BaSrPb2S4 (P2/m)

This crystal was derived from BaSrSn2Se4 (P2/m) by replacing Sn by Pb, then replacing Se by S.

How was it computed?
The geometry is from r2SCAN (VASP, 520 eV cutoff) under symmetry constraints. Values from the hybrid HSE06 (VASP) and PBEsol (VASP) follow a separate relaxation.

Computing times, on virtual CPUs of a shared Intel Xeon server
Method | k-points | One run
r2SCAN (VASP) | 3×6×3 | 5.5 min on 1 CPU
PBEsol (VASP) | 3×6×3 | 2.6 min on 1 CPU
HSE06 (VASP) | 2×4×2 | 4.4 min on 16 CPUs
One run is the wall time to compute the 8-atom cell from scratch, at fixed geometry with those k-points, plus any analysis of its bands, orbitals and charges, which differs between methods. Semilocal runs correct the energies, forces and stresses of HSE06 (VASP) for a coarse k-mesh, and a single run's time leaves them out.

Spin-orbit coupling is left out of the properties listed below, though the crystal holds Pb. The formation energy's elemental references include the S8 molecule. The HSE06 k-mesh is coarse, which can put its gap about 0.05 eV off.

Where are the atoms?
The crystal is monoclinic (P2/m). Its primitive cell in fractional coordinates:
a, b, c = 7.501, 4.326, 7.476 Å; α, β, γ = 90°, 109.48°, 90°
S 0.2558 0 0.7473
S 0.7442 0 0.2527
S 0.2595 0.5 0.2573
S 0.7405 0.5 0.7427
Sr 0.5 0.5 0
Pb 0 0.5 0.5
Pb 0.5 0 0.5
Ba 0 0 0

What does the calculation predict?
Property | Method and value
Band gap (eV) | r2SCAN gives 2.09, HSE06 gives 2.44, PBEsol gives 1.59
Formation energy (eV/atom) | r2SCAN gives −1.540, HSE06 gives −1.404, PBEsol gives −1.339
Volume per atom (Å³) | r2SCAN gives 28.59, HSE06 gives 28.44, PBEsol gives 27.54
Bulk modulus (GPa) | r2SCAN gives 53, PBEsol gives 55
Harmonic-mean electron mass (m_e) | r2SCAN gives 0.303, PBEsol gives 0.265

In r2SCAN the gap is direct; the valence edge is mainly S p and Pb s; the conduction edge is mainly Pb p and S s. The hybrid RS-DDH in the program VASP has no result, as it needs a permittivity, and no sound one was reached.

What is known of its stability?
At 0 K, PBEsol finds no imaginary vibration at the zone centre.